Cubic Ta6GaPb from first principles

Ta6GaPb was modelled from V6GaPb (Pm-3; itself made from V3Ga by substitution) by replacing V by Ta.

How was it computed?
The geometry is from PBE (GPAW, 550 eV cutoff) under symmetry constraints. Values from the machine-learned potential PET-OMat-S and PBEsol (VASP) follow a separate relaxation.

Computing times, on virtual CPUs of a shared server
Method | k-points | One run
PBE (GPAW) | 8×8×8 | 1.9 min on 4 CPUs
PBEsol (VASP) | 8×8×8 | not given
SCAN (GPAW) | 8×8×8 | 2.2 min on 8 CPUs
PET-OMat-S | n/a | under 1 s on 1 CPU
One run is the wall time to compute the 8-atom cell from scratch, at fixed geometry with those k-points, plus any analysis of its bands, orbitals and charges, which differs between methods.

The density of states is a broadened average over interpolated bands, and can be 20% or more from the value at the Fermi level itself.

Where are the atoms?
data_Ta6GaPb
_symmetry_space_group_name_H-M 'Pm-3'
_symmetry_Int_Tables_number 200
_cell_length_a 5.29
_cell_length_b 5.29
_cell_length_c 5.29
_cell_angle_alpha 90
_cell_angle_beta 90
_cell_angle_gamma 90
loop_
_atom_site_label
_atom_site_fract_x
_atom_site_fract_y
_atom_site_fract_z
Ta1 0 0.5 0.246
Ga1 0 0 0
Pb1 0.5 0.5 0.5

What does the calculation predict?
Formation energy (eV/atom): PBE gives 0.122, PET-OMat-S gives 0.121, PBEsol gives 0.097
Volume per atom (Å³): PBE gives 18.50, PET-OMat-S gives 18.48, PBEsol gives 17.86
Bulk modulus (GPa): PET-OMat-S gives 173
Density of states at E_F (states/eV per atom): PBE gives 1.35, PBEsol gives 1.34

It has no band gap in PBE, and the states at the Fermi level are mainly Ta d.

What is known of its stability?
At 0 K, PET-OMat-S finds no imaginary vibration in a supercell of 64 atoms. In PBE it is unstable against its elements.